Computed properties of MnAg5Al (P4/mmm)

This crystal was modelled from MnAu5Al (P4/mmm) by replacing Au by Ag.

How was it computed?
PBEsol: plane-wave DFT (our DFT code), gave the structure
HSE06: hybrid DFT (our DFT code), relaxed for itself
SevenNet-l3i5: machine-learned potential, relaxed for itself

Computing times, on virtual CPUs of a shared AMD EPYC server
Method | k-points | One run
PBEsol (our DFT code) | 6×6×6 | 2.2 min on 1 CPU
TM (VASP) | 6×6×6 | not given
r2SCAN (our DFT code) | 6×6×6 | 91 s on 2 CPUs
HSE06 (our DFT code) | 6×6×6 | 2 min on 16 CPUs
HSE12 (our DFT code) | 6×6×6 | 2 min on 16 CPUs
SevenNet-l3i5 | n/a | 1.2 s on 1 CPU
PBEsol+DMFT (w2dynamics) | 10×10×6 | not given
One run is the wall time to compute the 14-atom cell from scratch, at fixed geometry with those k-points, plus any analysis of its bands, orbitals and charges, which differs between methods. DMFT's k-points and times are for primitive cells, which can have fewer atoms, and one run covers its bands and all the iterations of its loop.

PBEsol: This metal's shear constants change too much with the k-mesh or smearing to give. The formation energy's elemental references include antiferromagnetic fcc Mn. HSE06 tends to make a metal's bands too wide and its moments too large, so a GGA is often nearer to measurement. The density of states is a broadened average over interpolated bands, and can be 20% or more from the value at the Fermi level itself. Bulk MnAg5Al was computed with one antiparallel order, which can lower its symmetry. At its relaxed geometry under PBEsol, the parallel order ends about 25 meV per magnetic atom higher, and no other order was tried.

Where are the atoms?
The crystal is tetragonal (P4/mmm). Its 14-atom cell in extended XYZ format, in Å:
14
Lattice="-4.2617 -4.2617 0 -4.2617 4.2617 0 -4.2617 0 -6.6419" pbc="T T T"
Al -6.393 -2.131 -3.321
Al -6.393 2.131 -3.321
Mn 0 0 0
Mn -4.262 0 0
Ag -2.131 -2.131 0
Ag -8.523 -2.131 -4.801
Ag -4.262 2.131 -1.841
Ag -10.654 0 -4.801
Ag -2.131 0 -1.841
Ag -2.131 2.131 0
Ag -8.523 2.131 -4.801
Ag -4.262 -2.131 -1.841
Ag -6.393 0 -4.801
Ag -6.393 0 -1.841

What does the calculation predict?
Method | Formation energy (eV/atom) | Volume per atom (Å³) | Bulk modulus (GPa) | Density of states within 0.4 eV of E_F (states/eV per atom)
PBEsol | 0.178 | 17.23 | 101 | 0.44
HSE06 | 0.049 | 18.42 | n/a | 0.28
SevenNet-l3i5 | 0.100 | 18.40 | 88 | n/a

It has no band gap in PBEsol. It has none in HSE06 or HSE12 either. Dynamical mean-field theory (PBEsol+DMFT in w2dynamics; U = 6 eV and J = 0.76 eV on Mn d) describes the paramagnet at 600 K. Such results depend on U and J. The paramagnet is a metal whose carriers scatter strongly off the large moments of Mn, so no mass enhancement is given. It has unscreened d moments of up to 3.9 μB.

What is known of its stability?
At 0 K, PBEsol finds no imaginary vibration at the zone centre. In PBEsol it is unstable against its elements.